Tetragonal ReNi6Zn from first principles

ReNi6Zn was modelled from MoPd6Zn (P4/mmm) by replacing Pd by Ni, then replacing Mo by Re.

r2SCAN: meta-GGA DFT (our DFT code), gave the structure
HSE06: hybrid DFT (our DFT code), relaxed for itself
PBEsol: plane-wave DFT (our DFT code), relaxed for itself
MACE-MPA-0: machine-learned potential, relaxed for itself

Computing times, on virtual CPUs of a shared Intel Xeon server
Method | k-points | One run
r2SCAN (our DFT code) | 10×10×5 | 52 s on 1 CPU
PBEsol (our DFT code) | 10×10×5 | 45 s on 1 CPU
r2SCAN+rVV10 (our DFT code) | 10×10×5 | 40 s on 1 CPU
TM (VASP) | 10×10×5 | not given
HSE06 (our DFT code) | 8×8×4 | 55 s on 4 CPUs
MACE-MPA-0 | n/a | under 1 s on 1 CPU
One run is the wall time to compute the 8-atom cell from scratch, at fixed geometry with those k-points, plus any analysis of its bands, orbitals and charges, which differs between methods.

The properties listed below are for a state with no moment on Ni. HSE06 tends to make a metal's bands too wide and its moments too large, so a GGA is often nearer to measurement. The density of states is a broadened average over interpolated bands, and can be 20% or more from the value at the Fermi level itself.

data_ReNi6Zn
_symmetry_space_group_name_H-M 'P4/mmm'
_symmetry_Int_Tables_number 123
_cell_length_a 3.552
_cell_length_b 3.552
_cell_length_c 7.085
_cell_angle_alpha 90
_cell_angle_beta 90
_cell_angle_gamma 90
loop_
_atom_site_label
_atom_site_fract_x
_atom_site_fract_y
_atom_site_fract_z
Zn1 0 0 0.5
Re1 0 0 0
Ni1 0.5 0.5 0
Ni2 0.5 0.5 0.5
Ni3 0 0.5 0.247

Property | r2SCAN | HSE06 | PBEsol | MACE-MPA-0
Formation energy (eV/atom) | −0.046 | 0.069 | −0.098 | −0.078
Volume per atom (Å³) | 11.17 | 11.18 | 11.09 | 11.64
Bulk modulus (GPa) | n/a | 221 | 235 | 203
Density of states at E_F (states/eV per atom) | 0.79 | 0.55 | 0.81 | n/a
Shear modulus (GPa) | n/a | 95 | 107 | 102
Debye temperature from elasticity (K) | n/a | 433 | 459 | 451
Highest phonon at Γ (cm⁻¹) | 286 | 289 | 289 | 255

It has no band gap in r2SCAN, and the states at the Fermi level are mainly Ni d and Re d. It has none in HSE06 either.

At 0 K, r2SCAN finds no imaginary vibration at the zone centre.